Relaxed structures: V4Cr3

Films of V4Cr3 with (010) faces were cut to different thicknesses. Each has the bulk's composition, and bare surfaces. The in-plane lattice was held at the bulk's, and all atoms relaxed.

V4Cr3 (Cm), relaxed in PBEsol:
{"group": "Cm", "cell": {"a": 9.18, "b": 2.878, "c": 6.458, "beta": 97.93}, "sites": [["Cr", "2a", 0.0666, 0.5, 0.7123], ["Cr", "2a", 0.3594, 0.5, 0.5705], ["Cr", "2a", 0.4254, 0, 0.289], ["V", "2a", 0.0001, 0, 0.9999], ["V", "2a", 0.1384, 0, 0.4328], ["V", "2a", 0.2189, 0.5, 0.1466], ["V", "2a", 0.2817, 0, 0.8487]]}

V4Cr3 (Cm), relaxed in r2SCAN+rVV10:
{"group": "Cm", "cell": {"a": 9.222, "b": 2.889, "c": 6.494, "beta": 97.99}, "sites": [["Cr", "2a", 0.0656, 0.5, 0.7127], ["Cr", "2a", 0.3598, 0.5, 0.5702], ["Cr", "2a", 0.4256, 0, 0.2892], ["V", "2a", 0.0004, 0, 0.0003], ["V", "2a", 0.1381, 0, 0.4333], ["V", "2a", 0.2205, 0.5, 0.147], ["V", "2a", 0.2805, 0, 0.847]]}

The (010) surface of V4Cr3 (Cm), 4.3 Å film, relaxed in r2SCAN:
21
Lattice="6.5093 -0.0051 0 -1.2761 9.1585 0 0 0 15.8793" pbc="T T F"
V 3.273 3.461 6.54
V -0.567 4.687 6.538
V 0.679 2.097 6.588
Cr 2.009 5.613 6.598
V 4.48 7.039 6.564
Cr 4.443 0.629 6.926
Cr 0.733 8.6 6.911
V 6.49 0.008 7.94
Cr 2.472 1.554 7.94
V 5.284 2.712 7.94
Cr 1.319 3.962 7.94
Cr 3.945 5.194 7.94
V -0.01 6.496 7.94
V 2.7 7.617 7.94
Cr 4.443 0.629 8.954
Cr 0.733 8.6 8.969
V 0.679 2.097 9.291
V 3.273 3.461 9.34
V -0.567 4.687 9.342
Cr 2.009 5.613 9.282
V 4.48 7.039 9.315

The (010) surface of V4Cr3 (Cm), 4.3 Å film, relaxed in PBEsol:
21
Lattice="6.4581 -0.0024 0 -1.2623 9.0927 0 0 0 15.8793" pbc="T T F"
V -0.556 4.617 6.539
V 0.65 2.064 6.599
V 3.276 3.434 6.563
Cr 1.929 5.633 6.609
V 4.491 6.996 6.584
Cr 4.397 0.599 6.911
Cr 0.755 8.561 6.897
V 6.442 0.004 7.94
Cr 2.469 1.56 7.94
V 5.221 2.684 7.94
Cr 1.306 3.94 7.94
Cr 3.917 5.162 7.94
V 0.007 6.453 7.94
V 2.68 7.552 7.94
Cr 4.397 0.599 8.968
Cr 0.755 8.561 8.983
V 0.65 2.064 9.28
V 3.276 3.434 9.316
V -0.556 4.617 9.34
Cr 1.929 5.633 9.27
V 4.491 6.996 9.296

The (010) surface of V4Cr3 (Cm), 4.3 Å film, relaxed in r2SCAN+rVV10:
21
Lattice="6.4936 -0.0051 0 -1.2731 9.1352 0 0 0 15.8793" pbc="T T F"
V 3.269 3.453 6.535
V -0.567 4.673 6.531
V 0.681 2.093 6.587
Cr 2.002 5.602 6.593
V 4.47 7.02 6.562
Cr 4.429 0.626 6.922
Cr 0.731 8.577 6.907
V 6.473 0.009 7.94
Cr 2.468 1.55 7.94
V 5.267 2.703 7.94
Cr 1.318 3.955 7.94
Cr 3.935 5.181 7.94
V -0.008 6.479 7.94
V 2.69 7.597 7.94
Cr 4.429 0.626 8.957
Cr 0.731 8.577 8.973
V 0.681 2.093 9.292
V 3.269 3.453 9.344
V -0.567 4.673 9.348
Cr 2.002 5.602 9.286
V 4.47 7.02 9.317

The (010) surface of V4Cr3 (Cm), 5.8 Å film, relaxed in r2SCAN:
28
Lattice="6.5093 -0.0051 0 -1.2761 9.1585 0 0 0 17.3189" pbc="T T F"
V 3.265 3.346 6.447
V 5.812 4.542 6.544
V 4.489 6.96 6.526
Cr 4.434 1.045 6.613
V 0.861 2.138 6.558
Cr 2.017 5.464 6.62
Cr 0.74 8.647 6.644
V 0.012 0.012 7.829
V 0.055 6.538 7.835
V 2.563 7.898 7.83
Cr 2.608 1.283 7.909
Cr 3.908 5.272 7.93
V 5.185 2.616 8.014
Cr 1.303 3.908 7.976
V 4.547 7.195 9.305
Cr 0.665 8.487 9.343
Cr 4.546 0.693 9.389
Cr 1.97 5.862 9.41
V 0.693 1.959 9.484
V 3.201 3.319 9.489
V -0.627 4.591 9.49
Cr 2.655 0.884 10.699
Cr 1.378 4.068 10.675
Cr 3.796 5.624 10.706
V 5.127 2.381 10.793
V 0.223 6.717 10.761
V 5.174 9.122 10.775
V 2.627 7.925 10.872

The (010) surface of V4Cr3 (Cm), 5.8 Å film, relaxed in PBEsol:
28
Lattice="6.4581 -0.0024 0 -1.2623 9.0927 0 0 0 17.3189" pbc="T T F"
V 3.249 3.326 6.451
V 5.769 4.504 6.541
V 4.473 6.885 6.529
Cr 4.39 1.045 6.623
V 0.835 2.152 6.567
Cr 2.001 5.414 6.627
Cr 0.727 8.587 6.649
V 0.008 0.013 7.824
V 0.057 6.488 7.841
V 2.556 7.838 7.817
Cr 2.585 1.289 7.919
V 5.152 2.61 8.024
Cr 1.301 3.88 8.002
Cr 3.877 5.229 7.955
V 4.521 7.157 9.295
Cr 0.67 8.427 9.317
Cr 4.508 0.683 9.364
Cr 1.954 5.835 9.4
V 0.689 1.942 9.478
V 3.188 3.292 9.502
V -0.623 4.559 9.495
Cr 2.632 0.867 10.692
Cr 1.358 4.04 10.67
Cr 3.759 5.591 10.696
V 5.105 2.338 10.79
V 0.204 6.698 10.752
V 5.138 9.051 10.778
V 2.618 7.872 10.868

The (010) surface of V4Cr3 (Cm), 5.8 Å film, relaxed in r2SCAN+rVV10:
28
Lattice="6.4936 -0.0051 0 -1.2731 9.1352 0 0 0 17.3189" pbc="T T F"
V 3.256 3.337 6.445
V 5.8 4.53 6.54
V 4.477 6.945 6.524
Cr 4.425 1.038 6.614
V 0.853 2.131 6.556
Cr 2.007 5.453 6.62
Cr 0.743 8.624 6.643
V 0.01 0.013 7.832
V 0.054 6.522 7.838
V 2.559 7.877 7.834
Cr 2.603 1.281 7.911
Cr 3.897 5.256 7.931
V 5.174 2.61 8.016
Cr 1.3 3.898 7.978
V 4.538 7.178 9.303
Cr 0.664 8.465 9.341
Cr 4.534 0.689 9.388
Cr 1.966 5.849 9.408
V 0.691 1.954 9.481
V 3.195 3.31 9.485
V -0.627 4.58 9.487
Cr 2.643 0.886 10.699
Cr 1.38 4.056 10.676
Cr 3.788 5.606 10.705
V 5.114 2.378 10.795
V 0.217 6.698 10.763
V 5.163 9.098 10.779
V 2.62 7.905 10.874

The (010) surface of V4Cr3 (Cm), 7.2 Å film, relaxed in r2SCAN:
35
Lattice="6.5093 -0.0051 0 -1.2761 9.1585 0 0 0 18.7586" pbc="T T F"
V 3.247 3.476 6.499
V -0.579 4.612 6.533
V 0.796 2.049 6.565
Cr 1.956 5.57 6.638
V 4.482 7.056 6.579
Cr 4.475 0.858 6.692
Cr 0.737 8.558 6.698
Cr 2.637 1.303 7.918
V 5.214 2.6 7.898
Cr 1.318 3.913 7.936
Cr 3.892 5.253 7.919
V 0.036 6.56 7.894
V 2.556 7.89 7.911
V -1.27 9.157 7.877
Cr 4.551 0.715 9.379
V 0.704 1.939 9.379
V 3.255 3.304 9.379
V 5.868 4.575 9.379
Cr 1.946 5.847 9.379
V 4.503 7.179 9.379
Cr 0.668 8.519 9.379
Cr 2.637 1.303 10.84
Cr 1.318 3.913 10.823
Cr 3.892 5.253 10.839
V 2.556 7.89 10.848
V 5.214 2.6 10.86
V 0.036 6.56 10.865
V -1.27 9.157 10.881
Cr 4.475 0.858 12.067
Cr 1.956 5.57 12.121
Cr 0.737 8.558 12.061
V 0.796 2.049 12.194
V -0.579 4.612 12.226
V 4.482 7.056 12.179
V 3.247 3.476 12.26

The (010) surface of V4Cr3 (Cm), 7.2 Å film, relaxed in PBEsol:
35
Lattice="6.4581 -0.0024 0 -1.2623 9.0927 0 0 0 18.7586" pbc="T T F"
V 3.231 3.443 6.515
V -0.579 4.587 6.54
V 0.765 2.009 6.58
V 4.461 7.02 6.586
Cr 4.431 0.832 6.713
Cr 1.949 5.56 6.663
Cr 0.732 8.485 6.719
V 0.003 0.002 7.884
Cr 2.611 1.3 7.929
V 5.175 2.591 7.897
Cr 1.31 3.886 7.937
Cr 3.87 5.217 7.927
V 0.034 6.513 7.902
V 2.553 7.827 7.914
Cr 4.514 0.709 9.379
V 0.697 1.931 9.379
V 3.236 3.284 9.379
V -0.632 4.549 9.379
Cr 1.932 5.807 9.379
V 4.478 7.14 9.379
Cr 0.671 8.458 9.379
Cr 2.611 1.3 10.829
Cr 1.31 3.886 10.822
Cr 3.87 5.217 10.832
V 2.553 7.827 10.844
V 0.003 0.002 10.875
V 5.175 2.591 10.861
V 0.034 6.513 10.856
Cr 4.431 0.832 12.046
Cr 0.732 8.485 12.04
Cr 1.949 5.56 12.095
V 0.765 2.009 12.179
V 3.231 3.443 12.244
V -0.579 4.587 12.218
V 4.461 7.02 12.173

The (010) surface of V4Cr3 (Cm), 7.2 Å film, relaxed in r2SCAN+rVV10:
35
Lattice="6.4936 -0.0051 0 -1.2731 9.1352 0 0 0 18.7586" pbc="T T F"
V 3.238 3.459 6.497
V -0.579 4.598 6.531
V 0.79 2.04 6.561
Cr 1.95 5.557 6.64
V 4.473 7.04 6.578
Cr 4.46 0.862 6.689
Cr 0.74 8.54 6.697
Cr 2.629 1.301 7.922
V 5.2 2.594 7.902
Cr 1.314 3.902 7.938
Cr 3.882 5.239 7.922
V 0.038 6.543 7.896
V 2.554 7.87 7.914
V -1.266 9.133 7.879
Cr 4.539 0.712 9.379
V 0.7 1.934 9.379
V 3.246 3.296 9.379
V 5.853 4.564 9.379
Cr 1.943 5.832 9.379
V 4.496 7.161 9.379
Cr 0.67 8.496 9.379
Cr 2.629 1.301 10.837
Cr 1.314 3.902 10.82
Cr 3.882 5.239 10.837
V 2.554 7.87 10.845
V 5.2 2.594 10.857
V 0.038 6.543 10.863
V -1.266 9.133 10.88
Cr 4.46 0.862 12.07
Cr 1.95 5.557 12.119
Cr 0.74 8.54 12.062
V 0.79 2.04 12.197
V -0.579 4.598 12.228
V 4.473 7.04 12.181
V 3.238 3.459 12.262
